Relaxed structures: Ru3CoNiAl5

Hydrostatic pressure was applied to Ru3CoNiAl5. The atoms and the lattice relaxed at each pressure.

Ru3CoNiAl5 (P4mm), relaxed in r2SCAN:
{"group": "P4mm", "cell": {"a": 2.954, "c": 14.481}, "sites": [["Al", "1a", 0, 0, 0.0002], ["Al", "1a", 0, 0, 0.203], ["Al", "1a", 0, 0, 0.4006], ["Al", "1a", 0, 0, 0.6012], ["Al", "1a", 0, 0, 0.7951], ["Co", "1b", 0.5, 0.5, 0.6976], ["Ni", "1b", 0.5, 0.5, 0.3021], ["Ru", "1b", 0.5, 0.5, 0.1055], ["Ru", "1b", 0.5, 0.5, 0.4992], ["Ru", "1b", 0.5, 0.5, 0.8956]]}

Ru3CoNiAl5 (P4mm), relaxed in r2SCAN+rVV10:
{"group": "P4mm", "cell": {"a": 2.947, "c": 14.453}, "sites": [["Al", "1a", 0, 0, 0.0002], ["Al", "1a", 0, 0, 0.2031], ["Al", "1a", 0, 0, 0.4005], ["Al", "1a", 0, 0, 0.6013], ["Al", "1a", 0, 0, 0.795], ["Co", "1b", 0.5, 0.5, 0.6976], ["Ni", "1b", 0.5, 0.5, 0.302], ["Ru", "1b", 0.5, 0.5, 0.1055], ["Ru", "1b", 0.5, 0.5, 0.4992], ["Ru", "1b", 0.5, 0.5, 0.8956]]}

Ru3CoNiAl5 (P4mm), relaxed in HSE06:
{"group": "P4mm", "cell": {"a": 2.957, "c": 14.375}, "sites": [["Al", "1a", 0, 0, 0.2001], ["Al", "1a", 0, 0, 0.4033], ["Al", "1a", 0, 0, 0.6002], ["Al", "1a", 0, 0, 0.7966], ["Al", "1a", 0, 0, 0.9999], ["Co", "1b", 0.5, 0.5, 0.6978], ["Ni", "1b", 0.5, 0.5, 0.302], ["Ru", "1b", 0.5, 0.5, 0.1052], ["Ru", "1b", 0.5, 0.5, 0.4993], ["Ru", "1b", 0.5, 0.5, 0.8956]]}

Ru3CoNiAl5 (P4mm), at 4 GPa, relaxed in r2SCAN:
{"group": "P4mm", "cell": {"a": 2.935, "c": 14.397}, "sites": [["Al", "1a", 0, 0, 0.0002], ["Al", "1a", 0, 0, 0.2034], ["Al", "1a", 0, 0, 0.4003], ["Al", "1a", 0, 0, 0.6014], ["Al", "1a", 0, 0, 0.7948], ["Co", "1b", 0.5, 0.5, 0.6976], ["Ni", "1b", 0.5, 0.5, 0.3021], ["Ru", "1b", 0.5, 0.5, 0.1056], ["Ru", "1b", 0.5, 0.5, 0.4992], ["Ru", "1b", 0.5, 0.5, 0.8955]]}

Ru3CoNiAl5 (P4mm), at 4 GPa, relaxed in PBEsol:
{"group": "P4mm", "cell": {"a": 2.929, "c": 14.379}, "sites": [["Al", "1a", 0, 0, 0.0001], ["Al", "1a", 0, 0, 0.2037], ["Al", "1a", 0, 0, 0.4001], ["Al", "1a", 0, 0, 0.6019], ["Al", "1a", 0, 0, 0.7943], ["Co", "1b", 0.5, 0.5, 0.6977], ["Ni", "1b", 0.5, 0.5, 0.3021], ["Ru", "1b", 0.5, 0.5, 0.1053], ["Ru", "1b", 0.5, 0.5, 0.4993], ["Ru", "1b", 0.5, 0.5, 0.8956]]}

Ru3CoNiAl5 (P4mm), at 4 GPa, relaxed in r2SCAN+rVV10:
{"group": "P4mm", "cell": {"a": 2.929, "c": 14.37}, "sites": [["Al", "1a", 0, 0, 0.0002], ["Al", "1a", 0, 0, 0.2036], ["Al", "1a", 0, 0, 0.4001], ["Al", "1a", 0, 0, 0.6015], ["Al", "1a", 0, 0, 0.7946], ["Co", "1b", 0.5, 0.5, 0.6976], ["Ni", "1b", 0.5, 0.5, 0.3021], ["Ru", "1b", 0.5, 0.5, 0.1055], ["Ru", "1b", 0.5, 0.5, 0.4992], ["Ru", "1b", 0.5, 0.5, 0.8956]]}

Ru3CoNiAl5 (P4mm), at 4 GPa, relaxed in HSE06:
{"group": "P4mm", "cell": {"a": 2.937, "c": 14.289}, "sites": [["Al", "1a", 0, 0, 0.2008], ["Al", "1a", 0, 0, 0.4028], ["Al", "1a", 0, 0, 0.6003], ["Al", "1a", 0, 0, 0.7961], ["Al", "1a", 0, 0, 0], ["Co", "1b", 0.5, 0.5, 0.6978], ["Ni", "1b", 0.5, 0.5, 0.302], ["Ru", "1b", 0.5, 0.5, 0.1054], ["Ru", "1b", 0.5, 0.5, 0.4993], ["Ru", "1b", 0.5, 0.5, 0.8955]]}

Ru3CoNiAl5 (P4mm), at 8 GPa, relaxed in r2SCAN:
{"group": "P4mm", "cell": {"a": 2.917, "c": 14.319}, "sites": [["Al", "1a", 0, 0, 0.0002], ["Al", "1a", 0, 0, 0.2038], ["Al", "1a", 0, 0, 0.4], ["Al", "1a", 0, 0, 0.6016], ["Al", "1a", 0, 0, 0.7945], ["Co", "1b", 0.5, 0.5, 0.6976], ["Ni", "1b", 0.5, 0.5, 0.3021], ["Ru", "1b", 0.5, 0.5, 0.1056], ["Ru", "1b", 0.5, 0.5, 0.4991], ["Ru", "1b", 0.5, 0.5, 0.8955]]}

Ru3CoNiAl5 (P4mm), at 8 GPa, relaxed in r2SCAN+rVV10:
{"group": "P4mm", "cell": {"a": 2.911, "c": 14.294}, "sites": [["Al", "1a", 0, 0, 0.0002], ["Al", "1a", 0, 0, 0.2039], ["Al", "1a", 0, 0, 0.3999], ["Al", "1a", 0, 0, 0.6017], ["Al", "1a", 0, 0, 0.7944], ["Co", "1b", 0.5, 0.5, 0.6976], ["Ni", "1b", 0.5, 0.5, 0.3021], ["Ru", "1b", 0.5, 0.5, 0.1056], ["Ru", "1b", 0.5, 0.5, 0.4992], ["Ru", "1b", 0.5, 0.5, 0.8955]]}

Ru3CoNiAl5 (P4mm), at 8 GPa, relaxed in HSE06:
{"group": "P4mm", "cell": {"a": 2.92, "c": 14.211}, "sites": [["Al", "1a", 0, 0, 0.0001], ["Al", "1a", 0, 0, 0.2014], ["Al", "1a", 0, 0, 0.4024], ["Al", "1a", 0, 0, 0.6005], ["Al", "1a", 0, 0, 0.7957], ["Co", "1b", 0.5, 0.5, 0.6977], ["Ni", "1b", 0.5, 0.5, 0.3021], ["Ru", "1b", 0.5, 0.5, 0.1055], ["Ru", "1b", 0.5, 0.5, 0.4992], ["Ru", "1b", 0.5, 0.5, 0.8955]]}

Ru3CoNiAl5 (P4mm), at 12 GPa, relaxed in r2SCAN:
{"group": "P4mm", "cell": {"a": 2.9, "c": 14.247}, "sites": [["Al", "1a", 0, 0, 0.0002], ["Al", "1a", 0, 0, 0.2041], ["Al", "1a", 0, 0, 0.3997], ["Al", "1a", 0, 0, 0.6018], ["Al", "1a", 0, 0, 0.7942], ["Co", "1b", 0.5, 0.5, 0.6975], ["Ni", "1b", 0.5, 0.5, 0.3021], ["Ru", "1b", 0.5, 0.5, 0.1057], ["Ru", "1b", 0.5, 0.5, 0.4991], ["Ru", "1b", 0.5, 0.5, 0.8955]]}

Ru3CoNiAl5 (P4mm), at 12 GPa, relaxed in PBEsol:
{"group": "P4mm", "cell": {"a": 2.894, "c": 14.229}, "sites": [["Al", "1a", 0, 0, 0.0001], ["Al", "1a", 0, 0, 0.2044], ["Al", "1a", 0, 0, 0.3996], ["Al", "1a", 0, 0, 0.6022], ["Al", "1a", 0, 0, 0.7938], ["Co", "1b", 0.5, 0.5, 0.6976], ["Ni", "1b", 0.5, 0.5, 0.3021], ["Ru", "1b", 0.5, 0.5, 0.1054], ["Ru", "1b", 0.5, 0.5, 0.4993], ["Ru", "1b", 0.5, 0.5, 0.8955]]}

Ru3CoNiAl5 (P4mm), at 12 GPa, relaxed in r2SCAN+rVV10:
{"group": "P4mm", "cell": {"a": 2.895, "c": 14.223}, "sites": [["Al", "1a", 0, 0, 0.0002], ["Al", "1a", 0, 0, 0.2043], ["Al", "1a", 0, 0, 0.3996], ["Al", "1a", 0, 0, 0.6019], ["Al", "1a", 0, 0, 0.7941], ["Co", "1b", 0.5, 0.5, 0.6975], ["Ni", "1b", 0.5, 0.5, 0.3021], ["Ru", "1b", 0.5, 0.5, 0.1056], ["Ru", "1b", 0.5, 0.5, 0.4991], ["Ru", "1b", 0.5, 0.5, 0.8955]]}

Ru3CoNiAl5 (P4mm), at 12 GPa, relaxed in HSE06:
{"group": "P4mm", "cell": {"a": 2.903, "c": 14.14}, "sites": [["Al", "1a", 0, 0, 0.0002], ["Al", "1a", 0, 0, 0.2019], ["Al", "1a", 0, 0, 0.4021], ["Al", "1a", 0, 0, 0.6006], ["Al", "1a", 0, 0, 0.7953], ["Co", "1b", 0.5, 0.5, 0.6977], ["Ni", "1b", 0.5, 0.5, 0.3021], ["Ru", "1b", 0.5, 0.5, 0.1055], ["Ru", "1b", 0.5, 0.5, 0.4992], ["Ru", "1b", 0.5, 0.5, 0.8955]]}
